Relaxed structures: ZnS

A uniaxial stress strained ZnS along [0001]. Positive strain is tensile. The atoms and the rest of the lattice relaxed, so that the only stress is the imposed one.

ZnS (R3m), relaxed in HSE06 (VASP):
{"group": "R3m", "cell": {"a": 3.839, "c": 47.126}, "sites": [["S", "3a", 0, 0, 0.4166], ["S", "3a", 0, 0, 0.55], ["S", "3a", 0, 0, 0.6834], ["S", "3a", 0, 0, 0.8167], ["S", "3a", 0, 0, 0.95], ["Zn", "3a", 0, 0, 0.0001], ["Zn", "3a", 0, 0, 0.4666], ["Zn", "3a", 0, 0, 0.6], ["Zn", "3a", 0, 0, 0.7333], ["Zn", "3a", 0, 0, 0.8667]]}

ZnS (R3m), -1.5% uniaxial strain along [0001], relaxed in HSE06 (VASP):
{"group": "R3m", "cell": {"a": 3.855, "c": 46.344}, "sites": [["S", "3a", 0, 0, 0.4163], ["S", "3a", 0, 0, 0.5498], ["S", "3a", 0, 0, 0.6832], ["S", "3a", 0, 0, 0.8164], ["S", "3a", 0, 0, 0.9498], ["Zn", "3a", 0, 0, 0.0003], ["Zn", "3a", 0, 0, 0.4668], ["Zn", "3a", 0, 0, 0.6003], ["Zn", "3a", 0, 0, 0.7336], ["Zn", "3a", 0, 0, 0.8669]]}

ZnS (R3m), -1.5% uniaxial strain along [0001], relaxed in PBEsol (VASP):
{"group": "R3m", "cell": {"a": 3.8, "c": 45.845}, "sites": [["S", "3a", 0, 0, 0.0501], ["S", "3a", 0, 0, 0.1836], ["S", "3a", 0, 0, 0.3168], ["S", "3a", 0, 0, 0.4502], ["S", "3a", 0, 0, 0.5836], ["Zn", "3a", 0, 0, 0.1332], ["Zn", "3a", 0, 0, 0.2665], ["Zn", "3a", 0, 0, 0.3998], ["Zn", "3a", 0, 0, 0.5332], ["Zn", "3a", 0, 0, 0.9997]]}

ZnS (R3m), -1.5% uniaxial strain along [0001], relaxed in r2SCAN (VASP):
{"group": "R3m", "cell": {"a": 3.819, "c": 46.096}, "sites": [["S", "3a", 0, 0, 0.0501], ["S", "3a", 0, 0, 0.1836], ["S", "3a", 0, 0, 0.3167], ["S", "3a", 0, 0, 0.4502], ["S", "3a", 0, 0, 0.5836], ["Zn", "3a", 0, 0, 0.1332], ["Zn", "3a", 0, 0, 0.2664], ["Zn", "3a", 0, 0, 0.3998], ["Zn", "3a", 0, 0, 0.5333], ["Zn", "3a", 0, 0, 0.9997]]}

ZnS (R3m), -0.75% uniaxial strain along [0001], relaxed in HSE06 (VASP):
{"group": "R3m", "cell": {"a": 3.846, "c": 46.697}, "sites": [["S", "3a", 0, 0, 0.0501], ["S", "3a", 0, 0, 0.1835], ["S", "3a", 0, 0, 0.3167], ["S", "3a", 0, 0, 0.4501], ["S", "3a", 0, 0, 0.5835], ["Zn", "3a", 0, 0, 0.1332], ["Zn", "3a", 0, 0, 0.2665], ["Zn", "3a", 0, 0, 0.3999], ["Zn", "3a", 0, 0, 0.5333], ["Zn", "3a", 0, 0, 0.9998]]}

ZnS (R3m), -0.75% uniaxial strain along [0001], relaxed in PBEsol (VASP):
{"group": "R3m", "cell": {"a": 3.792, "c": 46.194}, "sites": [["S", "3a", 0, 0, 0.05], ["S", "3a", 0, 0, 0.1834], ["S", "3a", 0, 0, 0.3167], ["S", "3a", 0, 0, 0.4501], ["S", "3a", 0, 0, 0.5835], ["Zn", "3a", 0, 0, 0.1333], ["Zn", "3a", 0, 0, 0.2666], ["Zn", "3a", 0, 0, 0.3999], ["Zn", "3a", 0, 0, 0.5333], ["Zn", "3a", 0, 0, 0.9998]]}

ZnS (R3m), -0.75% uniaxial strain along [0001], relaxed in r2SCAN (VASP):
{"group": "R3m", "cell": {"a": 3.813, "c": 46.447}, "sites": [["S", "3a", 0, 0, 0.05], ["S", "3a", 0, 0, 0.1834], ["S", "3a", 0, 0, 0.3167], ["S", "3a", 0, 0, 0.4501], ["S", "3a", 0, 0, 0.5835], ["Zn", "3a", 0, 0, 0.1333], ["Zn", "3a", 0, 0, 0.2666], ["Zn", "3a", 0, 0, 0.3999], ["Zn", "3a", 0, 0, 0.5333], ["Zn", "3a", 0, 0, 0.9998]]}

ZnS (R3m), +0.75% uniaxial strain along [0001], relaxed in HSE06 (VASP):
{"group": "R3m", "cell": {"a": 3.835, "c": 47.403}, "sites": [["S", "3a", 0, 0, 0.0499], ["S", "3a", 0, 0, 0.1833], ["S", "3a", 0, 0, 0.3165], ["S", "3a", 0, 0, 0.4499], ["S", "3a", 0, 0, 0.5833], ["Zn", "3a", 0, 0, 0], ["Zn", "3a", 0, 0, 0.1334], ["Zn", "3a", 0, 0, 0.2667], ["Zn", "3a", 0, 0, 0.4001], ["Zn", "3a", 0, 0, 0.5334]]}

ZnS (R3m), +0.75% uniaxial strain along [0001], relaxed in PBEsol (VASP):
{"group": "R3m", "cell": {"a": 3.778, "c": 46.892}, "sites": [["S", "3a", 0, 0, 0.0498], ["S", "3a", 0, 0, 0.1832], ["S", "3a", 0, 0, 0.3164], ["S", "3a", 0, 0, 0.4498], ["S", "3a", 0, 0, 0.5832], ["Zn", "3a", 0, 0, 0.0001], ["Zn", "3a", 0, 0, 0.1335], ["Zn", "3a", 0, 0, 0.2668], ["Zn", "3a", 0, 0, 0.4001], ["Zn", "3a", 0, 0, 0.5335]]}

ZnS (R3m), +0.75% uniaxial strain along [0001], relaxed in r2SCAN (VASP):
{"group": "R3m", "cell": {"a": 3.799, "c": 47.149}, "sites": [["S", "3a", 0, 0, 0.4168], ["S", "3a", 0, 0, 0.5502], ["S", "3a", 0, 0, 0.6836], ["S", "3a", 0, 0, 0.8168], ["S", "3a", 0, 0, 0.9502], ["Zn", "3a", 0, 0, 0.4665], ["Zn", "3a", 0, 0, 0.5998], ["Zn", "3a", 0, 0, 0.7332], ["Zn", "3a", 0, 0, 0.8665], ["Zn", "3a", 0, 0, 0.9999]]}

ZnS (R3m), +1.5% uniaxial strain along [0001], relaxed in HSE06 (VASP):
{"group": "R3m", "cell": {"a": 3.825, "c": 47.756}, "sites": [["S", "3a", 0, 0, 0.4168], ["S", "3a", 0, 0, 0.5502], ["S", "3a", 0, 0, 0.6836], ["S", "3a", 0, 0, 0.8168], ["S", "3a", 0, 0, 0.9502], ["Zn", "3a", 0, 0, 0.4665], ["Zn", "3a", 0, 0, 0.5998], ["Zn", "3a", 0, 0, 0.7332], ["Zn", "3a", 0, 0, 0.8665], ["Zn", "3a", 0, 0, 0.9999]]}

ZnS (R3m), +1.5% uniaxial strain along [0001], relaxed in PBEsol (VASP):
{"group": "R3m", "cell": {"a": 3.771, "c": 47.241}, "sites": [["S", "3a", 0, 0, 0.4169], ["S", "3a", 0, 0, 0.5503], ["S", "3a", 0, 0, 0.6837], ["S", "3a", 0, 0, 0.8169], ["S", "3a", 0, 0, 0.9503], ["Zn", "3a", 0, 0, 0.4664], ["Zn", "3a", 0, 0, 0.5998], ["Zn", "3a", 0, 0, 0.7331], ["Zn", "3a", 0, 0, 0.8664], ["Zn", "3a", 0, 0, 0.9998]]}

ZnS (R3m), +1.5% uniaxial strain along [0001], relaxed in r2SCAN (VASP):
{"group": "R3m", "cell": {"a": 3.792, "c": 47.5}, "sites": [["S", "3a", 0, 0, 0.0497], ["S", "3a", 0, 0, 0.1831], ["S", "3a", 0, 0, 0.3164], ["S", "3a", 0, 0, 0.4497], ["S", "3a", 0, 0, 0.5831], ["Zn", "3a", 0, 0, 0.0002], ["Zn", "3a", 0, 0, 0.1336], ["Zn", "3a", 0, 0, 0.2669], ["Zn", "3a", 0, 0, 0.4002], ["Zn", "3a", 0, 0, 0.5336]]}

ZnS (R3m), +1.5% uniaxial strain along [0001], other dimensions held, relaxed in HSE06 (VASP):
{"group": "R3m", "cell": {"a": 3.832, "c": 47.756}, "sites": [["S", "3a", 0, 0, 0.0498], ["S", "3a", 0, 0, 0.1832], ["S", "3a", 0, 0, 0.3164], ["S", "3a", 0, 0, 0.4498], ["S", "3a", 0, 0, 0.5832], ["Zn", "3a", 0, 0, 0.0001], ["Zn", "3a", 0, 0, 0.1335], ["Zn", "3a", 0, 0, 0.2668], ["Zn", "3a", 0, 0, 0.4001], ["Zn", "3a", 0, 0, 0.5335]]}

ZnS (R3m), +1.5% uniaxial strain along [0001], other dimensions held, relaxed in PBEsol (VASP):
{"group": "R3m", "cell": {"a": 3.785, "c": 47.241}, "sites": [["S", "3a", 0, 0, 0.0498], ["S", "3a", 0, 0, 0.1831], ["S", "3a", 0, 0, 0.3164], ["S", "3a", 0, 0, 0.4498], ["S", "3a", 0, 0, 0.5832], ["Zn", "3a", 0, 0, 0.0001], ["Zn", "3a", 0, 0, 0.1335], ["Zn", "3a", 0, 0, 0.2669], ["Zn", "3a", 0, 0, 0.4002], ["Zn", "3a", 0, 0, 0.5336]]}

ZnS (R3m), +1.5% uniaxial strain along [0001], other dimensions held, relaxed in r2SCAN (VASP):
{"group": "R3m", "cell": {"a": 3.806, "c": 47.5}, "sites": [["S", "3a", 0, 0, 0.4168], ["S", "3a", 0, 0, 0.5502], ["S", "3a", 0, 0, 0.6836], ["S", "3a", 0, 0, 0.8169], ["S", "3a", 0, 0, 0.9502], ["Zn", "3a", 0, 0, 0.4664], ["Zn", "3a", 0, 0, 0.5998], ["Zn", "3a", 0, 0, 0.7331], ["Zn", "3a", 0, 0, 0.8665], ["Zn", "3a", 0, 0, 0.9998]]}
